Orthorhombic Cr2OSeCl2 from first principles

This crystal was derived from Cr2OSBr2 (Pmm2; itself made from CrSBr by substitution) by replacing S by Se, then replacing Br by Cl.

The geometry is from rev-vdW-DF2 (VASP, 520 eV cutoff) under symmetry constraints.

Computing times, on virtual CPUs of a shared server
Method | k-points | One run
rev-vdW-DF2 (VASP) | 10×7×5 | 2.7 min on 4 CPUs
One run is the wall time to compute the 6-atom cell from scratch, at fixed geometry with those k-points, plus any analysis of its bands, orbitals and charges, which differs between methods.

A machine-learned potential finds that this structure, once disturbed, distorts and gains at least 79 meV per atom. rev-vdW-DF2 often misses the gap of magnetic compounds like this one. The spins were started parallel, and another order may lie lower.

Spin moment per atom (μB): rev-vdW-DF2 gives 1.00
Volume per atom (Å³): rev-vdW-DF2 gives 18.57

It has no band gap in rev-vdW-DF2.

The crystal is orthorhombic (Pmm2). Its primitive cell in POSCAR format:
Cr2OSeCl2
1.0
3.2757 0 0
0 4.7876 0
0 0 7.1046
O Se Cr Cl
1 1 2 2
Direct
0 0 0.0736
0.5 0.5 0.8635
0.5 0 0.9163
0 0.5 0.123
0 0 0.6673
0.5 0.5 0.3562

Cr has 2 Cl at 2.33 to 2.41, 2 O at 1.98 to 2.42 and 2 Se at 2.42 to 2.47 Å.